Relaxed structures: W2N3

In a sheet of W2N3, one N atom in 21 (3-fold site) was replaced by C, O or S. All runs used one cell of 35 atoms, in which the atoms and the in-plane lattice relaxed.

A sheet of W2N3, relaxed in r2SCAN:
35
Lattice="-7.2363 2.5067 0 1.4473 -7.5201 0 0 0 18.1971" pbc="T T F"
N -1.447 -5.849 6.53
N -5.789 -3.342 6.53
N -2.895 -3.342 6.53
N 0 -3.342 6.53
N -4.342 -0.836 6.53
N -1.447 -0.836 6.53
N -5.789 1.671 6.53
W 0 -6.685 7.635
W -4.342 -4.178 7.635
W -1.447 -4.178 7.635
W -5.789 -1.671 7.635
W -2.895 -1.671 7.635
W 0 -1.671 7.635
W -4.342 0.836 7.635
N -1.447 -5.849 9.099
N -5.789 -3.342 9.099
N -2.895 -3.342 9.099
N 0 -3.342 9.099
N -4.342 -0.836 9.099
N -1.447 -0.836 9.099
N -5.789 1.671 9.099
W 0 -6.685 10.562
W -4.342 -4.178 10.562
W -1.447 -4.178 10.562
W -5.789 -1.671 10.562
W -2.895 -1.671 10.562
W 0 -1.671 10.562
W -4.342 0.836 10.562
N -1.447 -5.849 11.667
N -5.789 -3.342 11.667
N -2.895 -3.342 11.667
N 0 -3.342 11.667
N -4.342 -0.836 11.667
N -1.447 -0.836 11.667
N -5.789 1.671 11.667

A sheet of W2N3, relaxed in PBEsol:
35
Lattice="-7.2108 2.4979 0 1.4422 -7.4937 0 0 0 18.1971" pbc="T T F"
N -1.442 -5.828 6.536
N -5.769 -3.331 6.536
N -2.884 -3.331 6.536
N 0 -3.331 6.536
N -4.326 -0.833 6.536
N -1.442 -0.833 6.536
N -5.769 1.665 6.536
W 0 -6.661 7.645
W -4.326 -4.163 7.645
W -1.442 -4.163 7.645
W -5.769 -1.665 7.645
W -2.884 -1.665 7.645
W 0 -1.665 7.645
W -4.326 0.833 7.645
N -1.442 -5.828 9.099
N -5.769 -3.331 9.099
N -2.884 -3.331 9.099
N 0 -3.331 9.099
N -4.326 -0.833 9.099
N -1.442 -0.833 9.099
N -5.769 1.665 9.099
W 0 -6.661 10.552
W -4.326 -4.163 10.552
W -1.442 -4.163 10.552
W -5.769 -1.665 10.552
W -2.884 -1.665 10.552
W 0 -1.665 10.552
W -4.326 0.833 10.552
N -1.442 -5.828 11.661
N -5.769 -3.331 11.661
N -2.884 -3.331 11.661
N 0 -3.331 11.661
N -4.326 -0.833 11.661
N -1.442 -0.833 11.661
N -5.769 1.665 11.661

A sheet of W2N3, relaxed in HSE06:
35
Lattice="-7.2033 2.4953 0 1.4407 -7.4859 0 0 0 18.1971" pbc="T T F"
N -1.441 -5.822 6.54
N -5.763 -3.327 6.54
N -2.881 -3.327 6.54
N 0 -3.327 6.54
N -4.322 -0.832 6.54
N -1.441 -0.832 6.54
N -5.763 1.664 6.54
W 0 -6.654 7.642
W -4.322 -4.159 7.642
W -1.441 -4.159 7.642
W -5.763 -1.664 7.642
W -2.881 -1.664 7.642
W 0 -1.664 7.642
W -4.322 0.832 7.642
N -1.441 -5.822 9.099
N -5.763 -3.327 9.099
N -2.881 -3.327 9.099
N 0 -3.327 9.099
N -4.322 -0.832 9.099
N -1.441 -0.832 9.099
N -5.763 1.664 9.099
W 0 -6.654 10.555
W -4.322 -4.159 10.555
W -1.441 -4.159 10.555
W -5.763 -1.664 10.555
W -2.881 -1.664 10.555
W 0 -1.664 10.555
W -4.322 0.832 10.555
N -1.441 -5.822 11.657
N -5.763 -3.327 11.657
N -2.881 -3.327 11.657
N 0 -3.327 11.657
N -4.322 -0.832 11.657
N -1.441 -0.832 11.657
N -5.763 1.664 11.657

C substituting for N (3-fold site) in a sheet of W2N3, 1 in 21, relaxed in r2SCAN:
35
Lattice="-7.2506 2.5117 0 1.4501 -7.535 0 0 0 18.1971" pbc="T T F"
N -1.457 -5.85 6.533
C -5.8 -3.349 6.502
N -2.896 -3.342 6.54
N -0.008 -3.349 6.54
N -4.337 -0.836 6.533
N -1.446 -0.844 6.54
N -5.806 1.663 6.533
W -0.015 -6.7 7.612
W -4.341 -4.198 7.612
W -5.795 -1.66 7.612
W -4.35 0.837 7.648
W -1.459 -4.179 7.651
W -2.889 -1.67 7.651
W -0.002 -1.686 7.651
N -1.465 -5.84 9.104
N -0.015 -3.355 9.107
N -5.8 -3.349 9.083
N -2.898 -3.333 9.107
N -4.325 -0.835 9.104
N -1.437 -0.847 9.107
N -5.811 1.651 9.104
W -0.004 -6.694 10.562
W -4.352 -4.191 10.562
W -1.457 -4.175 10.556
W -5.795 -1.673 10.562
W -2.887 -1.674 10.556
W -0.006 -1.686 10.556
W -4.35 0.837 10.574
N -1.445 -5.865 11.666
N -2.916 -3.354 11.665
N 0.012 -3.36 11.665
N -5.8 -3.349 11.653
N -4.357 -0.839 11.666
N -1.447 -0.821 11.665
N -5.799 1.681 11.666

C substituting for N (3-fold site) in a sheet of W2N3, 1 in 21, relaxed in PBEsol:
35
Lattice="-7.2244 2.5026 0 1.4449 -7.5078 0 0 0 18.1971" pbc="T T F"
N -1.45 -5.829 6.54
C -5.78 -3.337 6.507
N -2.887 -3.328 6.545
N -0.009 -3.339 6.545
N -4.323 -0.835 6.54
N -1.438 -0.841 6.545
N -5.786 1.658 6.54
W -0.015 -6.677 7.623
W -4.325 -4.183 7.623
W -5.774 -1.654 7.623
W -1.454 -4.165 7.661
W -2.879 -1.663 7.661
W -0.001 -1.68 7.661
W -4.335 0.834 7.66
N -1.46 -5.819 9.105
N -5.78 -3.337 9.078
N -2.889 -3.32 9.107
N -0.015 -3.344 9.107
N -4.309 -0.832 9.105
N -1.431 -0.843 9.107
N -5.79 1.645 9.105
W -0.003 -6.67 10.549
W -4.337 -4.175 10.549
W -1.452 -4.161 10.548
W -5.775 -1.668 10.549
W -2.877 -1.668 10.548
W -0.006 -1.679 10.548
W -4.335 0.834 10.566
N -5.78 -3.337 11.644
N -1.44 -5.845 11.66
N -2.906 -3.343 11.659
N 0.013 -3.348 11.659
N -4.342 -0.836 11.66
N -1.442 -0.817 11.659
N -5.777 1.675 11.66

O substituting for N (3-fold site) in a sheet of W2N3, 1 in 21, relaxed in r2SCAN:
35
Lattice="-7.2289 2.5042 0 1.4458 -7.5125 0 0 0 18.1971" pbc="T T F"
N -1.435 -5.854 6.539
O -5.783 -3.339 6.495
N -2.861 -3.322 6.516
N -0.03 -3.321 6.516
N -1.446 -0.869 6.516
N -4.352 -0.838 6.539
N -5.778 1.684 6.539
W -1.442 -4.217 7.576
W -2.931 -1.651 7.576
W 0.035 -1.645 7.576
W -0.005 -6.699 7.685
W -4.316 -4.168 7.685
W -5.799 -1.654 7.685
W -4.337 0.835 7.701
N -1.441 -5.867 9.105
N -2.892 -3.35 9.097
N -5.783 -3.339 9.06
N 0.01 -3.333 9.097
N -4.36 -0.827 9.105
N -1.456 -0.829 9.097
N -5.765 1.685 9.105
W -1.44 -4.175 10.548
W -2.895 -1.674 10.548
W -0.002 -1.664 10.548
W 0.002 -6.685 10.568
W -4.332 -4.169 10.568
W -5.79 -1.667 10.568
W -4.337 0.835 10.599
N -1.443 -5.839 11.678
N -5.783 -3.339 11.666
N -2.883 -3.338 11.665
N -0.005 -3.332 11.665
N -4.335 -0.84 11.678
N -1.45 -0.843 11.665
N -5.788 1.67 11.678

O substituting for N (3-fold site) in a sheet of W2N3, 1 in 21, relaxed in PBEsol:
35
Lattice="-7.2022 2.4949 0 1.4404 -7.4847 0 0 0 18.1971" pbc="T T F"
N -1.432 -5.833 6.543
O -5.762 -3.327 6.5
N -2.859 -3.315 6.524
N -0.021 -3.313 6.524
N -1.442 -0.856 6.524
N -4.336 -0.833 6.543
N -5.756 1.677 6.543
W -1.436 -4.19 7.599
W -2.91 -1.651 7.599
W 0.025 -1.644 7.599
W -0.008 -6.672 7.689
W -4.301 -4.156 7.689
W -5.774 -1.647 7.689
W -4.321 0.832 7.697
N -1.437 -5.845 9.104
N -5.762 -3.327 9.061
N -2.88 -3.339 9.094
N 0.01 -3.32 9.094
N -4.344 -0.823 9.104
N -1.451 -0.826 9.094
N -5.743 1.678 9.104
W -1.436 -4.161 10.541
W -2.885 -1.665 10.541
W 0 -1.658 10.541
W 0.001 -6.659 10.559
W -4.317 -4.154 10.559
W -5.767 -1.661 10.559
W -4.321 0.832 10.579
N -1.436 -5.816 11.672
N -5.762 -3.327 11.664
N -2.871 -3.325 11.66
N -0.006 -3.319 11.66
N -4.319 -0.838 11.672
N -1.444 -0.841 11.66
N -5.768 1.664 11.672

O substituting for N (3-fold site) in a sheet of W2N3, 1 in 21, relaxed in HSE06:
35
Lattice="-7.1987 2.4937 0 1.4397 -7.4811 0 0 0 18.1971" pbc="T T F"
O -5.759 -3.325 6.505
N -2.842 -3.304 6.524
N -0.037 -3.303 6.524
N -1.44 -0.874 6.524
N -1.43 -5.834 6.553
N -4.337 -0.832 6.553
N -5.75 1.678 6.553
W -1.437 -4.208 7.567
W -2.926 -1.638 7.567
W 0.044 -1.635 7.567
W -0.002 -6.671 7.696
W -4.3 -4.148 7.696
W -5.776 -1.65 7.696
W -4.319 0.831 7.723
N -1.435 -5.838 9.109
N -5.759 -3.325 9.062
N -2.881 -3.338 9.099
N 0.012 -3.32 9.099
N -4.338 -0.825 9.109
N -1.45 -0.824 9.099
N -5.745 1.676 9.109
W -1.432 -4.148 10.524
W -2.876 -1.673 10.524
W -0.01 -1.66 10.524
W -0.001 -6.656 10.569
W -4.314 -4.154 10.569
W -5.764 -1.659 10.569
W -4.319 0.831 10.621
N -1.436 -5.814 11.67
N -5.759 -3.325 11.654
N -2.877 -3.329 11.65
N 0.002 -3.321 11.65
N -4.317 -0.837 11.67
N -1.444 -0.832 11.65
N -5.765 1.663 11.67

S substituting for N (3-fold site) in a sheet of W2N3, 1 in 21, relaxed in r2SCAN:
35
Lattice="-7.2522 2.5122 0 1.4504 -7.5367 0 0 0 18.1971" pbc="T T F"
S -5.802 -3.35 5.976
N -2.845 -3.321 6.538
N -0.052 -3.316 6.538
N -1.454 -0.9 6.538
N -1.476 -5.865 6.566
N -4.341 -0.814 6.566
N -5.786 1.654 6.566
W -1.452 -4.23 7.6
W -2.937 -1.652 7.6
W 0.037 -1.655 7.6
W -0.025 -6.729 7.679
W -4.313 -4.194 7.679
W -5.815 -1.638 7.679
W -4.351 0.837 7.746
N -5.802 -3.35 9.017
N -1.45 -5.866 9.134
N -2.899 -3.354 9.116
N 0.003 -3.346 9.116
N -4.355 -0.836 9.134
N -1.455 -0.837 9.116
N -5.799 1.678 9.134
W 0.001 -6.703 10.57
W -4.349 -4.184 10.57
W -1.44 -4.177 10.557
W -5.805 -1.674 10.57
W -2.897 -1.688 10.557
W -0.013 -1.671 10.557
W -4.351 0.837 10.664
N -5.802 -3.35 11.649
N -1.445 -5.863 11.697
N -2.905 -3.362 11.674
N 0.012 -3.347 11.674
N -4.355 -0.841 11.697
N -1.459 -0.828 11.674
N -5.803 1.68 11.697

S substituting for N (3-fold site) in a sheet of W2N3, 1 in 21, relaxed in PBEsol:
35
Lattice="-7.2225 2.502 0 1.4445 -7.5059 0 0 0 18.1971" pbc="T T F"
S -5.778 -3.336 5.989
N -2.846 -3.312 6.544
N -0.042 -3.311 6.544
N -1.446 -0.883 6.544
N -1.465 -5.84 6.568
N -4.325 -0.815 6.568
N -5.766 1.651 6.568
W -1.446 -4.201 7.623
W -2.915 -1.651 7.623
W 0.027 -1.654 7.623
W -0.028 -6.7 7.686
W -4.295 -4.18 7.686
W -5.788 -1.63 7.686
W -4.334 0.834 7.741
N -5.778 -3.336 9.02
N -1.446 -5.842 9.132
N -2.888 -3.339 9.114
N 0.002 -3.333 9.114
N -4.336 -0.83 9.132
N -1.448 -0.834 9.114
N -5.774 1.668 9.132
W 0 -6.674 10.563
W -4.332 -4.169 10.563
W -1.438 -4.163 10.551
W -5.779 -1.667 10.563
W -2.886 -1.677 10.551
W -0.009 -1.666 10.551
W -4.334 0.834 10.633
N -5.778 -3.336 11.649
N -1.437 -5.838 11.69
N -2.893 -3.346 11.669
N 0.01 -3.334 11.669
N -4.337 -0.84 11.69
N -1.451 -0.826 11.669
N -5.782 1.674 11.69
